Computed properties of VNO5 (P4/nmm)

VNO5 was modelled from VPO5 (P4/n) by replacing P by N.

VASP relaxed the cell in HSE06+D3, with PBE PAW potentials (N, O, V_sv), a 520 eV cutoff, Gaussian smearing of 0.02 eV, 25% exact exchange screened at 0.2 1/Å, and energies, forces and stresses corrected to twice the k-points along each axis by r2SCAN's change. That geometry also served for G0W0@HSE06 (VASP).

Computing times, on virtual CPUs of a shared AMD EPYC server
Method | k-points | One run
HSE06+D3 (VASP) | 2×2×3 | not given
r2SCAN+D3(BJ) (our DFT code) | 5×5×6 | 26 s on 1 CPU
r2SCAN (our DFT code) | 5×5×6 | 19 s on 1 CPU
MN12-SX (VASP) | 3×3×4 | not given
G0W0@HSE06 (VASP) | 3×3×3 | not given
evGW0@r2SCAN (VASP) | 3×3×3 | not given
RPA@r2SCAN (VASP) | n/a | not given
One run is the wall time to compute the 14-atom cell from scratch, at fixed geometry with those k-points, plus any analysis of its bands, orbitals and charges, which differs between methods. Semilocal runs correct the energies, forces and stresses of HSE06+D3 (VASP) for a coarse k-mesh, and a single run's time leaves them out. The RPA's time for a cell covers about twenty starts of its program, on the primitive cell and several k-meshes, which count as one run.

A machine-learned potential finds that this structure, once disturbed, distorts and gains at least 15 meV per atom. The G0W0@HSE06 gap is rough, as its basis and k-mesh aren't fully converged. HSE06+D3 (VASP): In tests on layered crystals, this functional mostly had a layer's own lattice within 1%, but put the layers 2 to 3% too far apart. The HSE06+D3 k-mesh is coarse, which can put its gap about 0.1 eV off.

The crystal is tetragonal (P4/nmm). Its primitive cell in POSCAR format:
VNO5
1.0
5.8274 0 0
0 5.8274 0
0 0 4.3361
O N V
10 2 2
Direct
0.5 0 0.7216
0 0.5 0.2784
0.3149 0.5 0.8103
0.1851 0 0.1897
0 0.8149 0.8103
0.5 0.6851 0.1897
0.6851 0.5 0.8103
0.8149 0 0.1897
0 0.1851 0.8103
0.5 0.3149 0.1897
0.5 0.5 0
0 0 0
0.5 0 0.0785
0 0.5 0.9215

Method | Band gap (eV) | Volume per atom (Å³)
HSE06+D3 | 2.77 | 10.52
G0W0@HSE06 | 3.49 | n/a

In HSE06+D3 the gap is indirect; the valence edge is mainly O p; the conduction edge is mainly V d. The self-consistent evGW0@r2SCAN in the program VASP gives a band gap of 3.48 eV. rVV10 in the program VASP disagrees on the band gap, giving 1.00 eV. Local-orbital vdW-DF2 in the program SIESTA disagrees on the band gap, giving 1.05 eV.

At 0 K, HSE06+D3 finds it unstable, with imaginary vibration at the zone centre (down to 135i cm⁻¹). The RPA's numerical error is about 5 meV per atom in a crystal with a clear gap and 15 in one without, or at times three times that, so it doesn't resolve smaller differences. In RPA@r2SCAN (VASP), at the HSE06+D3 geometry, this crystal's formation energy from the elements is −0.824 eV/atom.